Relaxed structures: InGa3BP5

In InGa3BP5, every P atom was replaced by As or Sb. Each began in the structure of InGa3BP5, and the atoms and the lattice relaxed within its symmetry.

InGa3BP5 (R3m), relaxed in r2SCAN:
{"group": "R3m", "cell": {"a": 3.798, "c": 47.036}, "sites": [["B", "3a", 0, 0, 0.599], ["Ga", "3a", 0, 0, 0.2066], ["Ga", "3a", 0, 0, 0.396], ["Ga", "3a", 0, 0, 0.9953], ["In", "3a", 0, 0, 0.8005], ["P", "3a", 0, 0, 0.1571], ["P", "3a", 0, 0, 0.346], ["P", "3a", 0, 0, 0.5574], ["P", "3a", 0, 0, 0.7467], ["P", "3a", 0, 0, 0.9453]]}

InGa3BAs5 (R3m), held on the lattice of InGa3BP5, relaxed in r2SCAN:
{"group": "R3m", "cell": {"a": 3.799, "c": 47.027}, "sites": [["As", "3a", 0, 0, 0.0546], ["As", "3a", 0, 0, 0.2534], ["As", "3a", 0, 0, 0.4428], ["As", "3a", 0, 0, 0.6539], ["As", "3a", 0, 0, 0.8429], ["B", "3a", 0, 0, 0.3999], ["Ga", "3a", 0, 0, 0.0046], ["Ga", "3a", 0, 0, 0.6041], ["Ga", "3a", 0, 0, 0.7935], ["In", "3a", 0, 0, 0.2002]]}

InGa3BAs5 (R3m), held on the lattice of InGa3BP5, relaxed in PBEsol:
{"group": "R3m", "cell": {"a": 3.781, "c": 46.908}, "sites": [["As", "3a", 0, 0, 0.1572], ["As", "3a", 0, 0, 0.346], ["As", "3a", 0, 0, 0.5575], ["As", "3a", 0, 0, 0.7467], ["As", "3a", 0, 0, 0.9451], ["B", "3a", 0, 0, 0.6003], ["Ga", "3a", 0, 0, 0.2066], ["Ga", "3a", 0, 0, 0.3958], ["Ga", "3a", 0, 0, 0.9952], ["In", "3a", 0, 0, 0.7997]]}
